Computed properties of LaScAuSi2 (I-4m2)

This crystal was built from LaScRhSi2 (I-4m2) by replacing Rh by Au.

Our DFT code relaxed the cell in r2SCAN, with our DFT code's soft PAW datasets, plane waves to 500 eV, Gaussian smearing of 0.1 eV. A copy was also relaxed with PBEsol (our DFT code).

Computing times, on virtual CPUs of a shared AMD EPYC server
Method | k-points | One run
r2SCAN (our DFT code) | 9×9×9 | 54 s on 1 CPU
PBEsol (our DFT code) | 9×9×9 | 26 s on 1 CPU
LAK (VASP) | 9×9×9 | not given
r2SCAN-L (VASP) | 9×9×9 | not given
HSE06 (our DFT code) | 7×7×7 | 46 s on 4 CPUs
HSE12s+SOC (our DFT code) | 7×7×7 | 2.3 min on 12 CPUs
One run is the wall time to compute the 5-atom cell from scratch, at fixed geometry with those k-points, plus any analysis of its bands, orbitals and charges, which differs between methods.

The plasma energy is the unscreened one, from the bands' slopes on the Fermi surface, which was sampled on a fine grid of its own, and not on the k-mesh. It is not the plasmon's energy, which is shifted by transitions between bands. Among metals that have been measured, Drude fits to optical data mostly come within 10% of such values for simple and noble metals. They are up to about 40% lower for transition metals and their compounds, and lower still for strongly correlated ones. The mean over directions is a root mean square, and can be far from the value in any one direction: here the values in the basal plane and along c differ by a factor of up to 1.5. Spin-orbit coupling can matter with Au: in tests on metals with 5d elements, it lowered the plasma energy by 5% typically and 17% at most. The resistivity is only the part that phonons cause in a perfect, ordered crystal, by the Boltzmann equation with harmonic phonons and no thermal expansion. In tests, half of 74 compounds measured 1.1 to 2 times r2SCAN's value, or 1.2 to 2.1 times PBEsol's, in part from their defects. A quarter measured more, carbides often several times as much, and a few about a third less than was computed. Spin-orbit coupling is left out, and can matter with Au: in tests with Ta, W, Re, Ir and Pt, leaving it out put the resistivity 4 to 36% low. The mean over directions is the inverse of the mean conductivity, and is near a polycrystal's value.

Tetragonal, I-4m2 (No. 119), with a = 4.321 Å, c = 11.082 Å
Si 4e (0, 0, 0.3916)
Sc 2c (0, 1/2, 1/4)
Au 2d (1/2, 0, 1/4)
La 2a (0, 0, 0)

Property | r2SCAN | PBEsol
Formation energy (eV/atom) | −0.827 | −0.818
Volume per atom (Å³) | 20.69 | 20.07
Resistivity from phonons at 300 K (mean over directions), in μΩ cm | 76.0 | 61.9
Drude plasma energy (mean over directions), in eV | 2.78 | 2.77

It has no band gap in r2SCAN. It has none in HSE06 or HSE12s+SOC either.

At 0 K, r2SCAN finds no imaginary vibration in a supercell of 135 atoms.